Relaxed structures: AuCu2Zn

In AuCu2Zn, every Cu atom was replaced by Mn, Ni or Pt. Each began in the structure of AuCu2Zn, and the atoms and the lattice relaxed within its symmetry.

AuCu2Zn (I-4m2), relaxed in SG4 (VASP):
{"group": "I-4m2", "cell": {"a": 3.756, "c": 7.563}, "sites": [["Au", "2b", 0, 0, 0.5], ["Cu", "2a", 0, 0, 0], ["Cu", "2d", 0, 0.5, 0.75], ["Zn", "2c", 0, 0.5, 0.25]]}

AuCu2Zn (I-4m2), relaxed in HISS (our DFT code):
{"group": "I-4m2", "cell": {"a": 3.821, "c": 7.595}, "sites": [["Au", "2b", 0, 0, 0.5], ["Cu", "2a", 0, 0, 0], ["Cu", "2d", 0, 0.5, 0.75], ["Zn", "2c", 0, 0.5, 0.25]]}

AuCu2Zn (I-4m2), relaxed in LDA (SIESTA):
{"group": "I-4m2", "cell": {"a": 3.707, "c": 7.495}, "sites": [["Au", "2b", 0, 0, 0.5], ["Cu", "2a", 0, 0, 0], ["Cu", "2d", 0, 0.5, 0.75], ["Zn", "2c", 0, 0.5, 0.25]]}

AuMn2Zn (I-4m2), spin-polarized, not the ground state, relaxed in PBEsol (our DFT code):
{"group": "I-4m2", "cell": {"a": 3.819, "c": 7.825}, "sites": [["Au", "2b", 0, 0, 0.5], ["Mn", "2a", 0, 0, 0], ["Mn", "2d", 0, 0.5, 0.75], ["Zn", "2c", 0, 0.5, 0.25]]}

AuMn2Zn (I-4m2), spin-polarized, not the ground state, relaxed in r2SCAN+rVV10 (our DFT code):
{"group": "I-4m2", "cell": {"a": 3.875, "c": 8.069}, "sites": [["Au", "2b", 0, 0, 0.5], ["Mn", "2a", 0, 0, 0], ["Mn", "2d", 0, 0.5, 0.75], ["Zn", "2c", 0, 0.5, 0.25]]}

AuNi2Zn (I-4m2), relaxed in r2SCAN+rVV10 (our DFT code):
{"group": "I-4m2", "cell": {"a": 3.737, "c": 7.239}, "sites": [["Au", "2b", 0, 0, 0.5], ["Ni", "2a", 0, 0, 0], ["Ni", "2d", 0, 0.5, 0.75], ["Zn", "2c", 0, 0.5, 0.25]]}

AuNi2Zn (I-4m2), relaxed in HISS (our DFT code):
{"group": "I-4m2", "cell": {"a": 3.765, "c": 7.223}, "sites": [["Au", "2b", 0, 0, 0.5], ["Ni", "2a", 0, 0, 0], ["Ni", "2d", 0, 0.5, 0.75], ["Zn", "2c", 0, 0.5, 0.25]]}

AuPt2Zn (I-4m2), relaxed in SG4 (VASP):
{"group": "I-4m2", "cell": {"a": 3.987, "c": 7.607}, "sites": [["Au", "2b", 0, 0, 0.5], ["Pt", "2a", 0, 0, 0], ["Pt", "2d", 0, 0.5, 0.75], ["Zn", "2c", 0, 0.5, 0.25]]}

AuPt2Zn (I-4m2), relaxed in r2SCAN+rVV10 (our DFT code):
{"group": "I-4m2", "cell": {"a": 4.0, "c": 7.622}, "sites": [["Au", "2b", 0, 0, 0.5], ["Pt", "2a", 0, 0, 0], ["Pt", "2d", 0, 0.5, 0.75], ["Zn", "2c", 0, 0.5, 0.25]]}

AuPt2Zn (I-4m2), relaxed in HSE06 (our DFT code):
{"group": "I-4m2", "cell": {"a": 4.03, "c": 7.629}, "sites": [["Au", "2b", 0, 0, 0.5], ["Pt", "2a", 0, 0, 0], ["Pt", "2d", 0, 0.5, 0.75], ["Zn", "2c", 0, 0.5, 0.25]]}

AuPt2Zn (I-4m2), relaxed in HISS (our DFT code):
{"group": "I-4m2", "cell": {"a": 4.026, "c": 7.589}, "sites": [["Au", "2b", 0, 0, 0.5], ["Pt", "2a", 0, 0, 0], ["Pt", "2d", 0, 0.5, 0.75], ["Zn", "2c", 0, 0.5, 0.25]]}

AuPt2Zn (I-4m2), relaxed in LDA (SIESTA):
{"group": "I-4m2", "cell": {"a": 3.991, "c": 7.464}, "sites": [["Au", "2b", 0, 0, 0.5], ["Pt", "2a", 0, 0, 0], ["Pt", "2d", 0, 0.5, 0.75], ["Zn", "2c", 0, 0.5, 0.25]]}

AuNi2Zn (I-4m2), held on the lattice of AuCu2Zn, spin-polarized, relaxed in r2SCAN (our DFT code):
{"group": "I-4m2", "cell": {"a": 3.777, "c": 7.585}, "sites": [["Au", "2b", 0, 0, 0.5], ["Ni", "2a", 0, 0, 0], ["Ni", "2d", 0, 0.5, 0.75], ["Zn", "2c", 0, 0.5, 0.25]]}

AuNi2Zn (I-4m2), held on the lattice of AuCu2Zn, spin-polarized, relaxed in PBEsol (our DFT code):
{"group": "I-4m2", "cell": {"a": 3.753, "c": 7.557}, "sites": [["Au", "2b", 0, 0, 0.5], ["Ni", "2a", 0, 0, 0], ["Ni", "2d", 0, 0.5, 0.75], ["Zn", "2c", 0, 0.5, 0.25]]}

AuNi2Zn (I-4m2), held on the lattice of AuCu2Zn, spin-polarized, relaxed in r2SCAN+rVV10 (our DFT code):
{"group": "I-4m2", "cell": {"a": 3.76, "c": 7.549}, "sites": [["Au", "2b", 0, 0, 0.5], ["Ni", "2a", 0, 0, 0], ["Ni", "2d", 0, 0.5, 0.75], ["Zn", "2c", 0, 0.5, 0.25]]}

AuNi2Zn (I-4m2), held on the lattice of AuCu2Zn, spin-polarized, relaxed in HISS (our DFT code) (doubtful):
{"group": "I-4m2", "cell": {"a": 3.821, "c": 7.594}, "sites": [["Au", "2b", 0, 0, 0.5], ["Ni", "2a", 0, 0, 0], ["Ni", "2d", 0, 0.5, 0.75], ["Zn", "2c", 0, 0.5, 0.25]]}
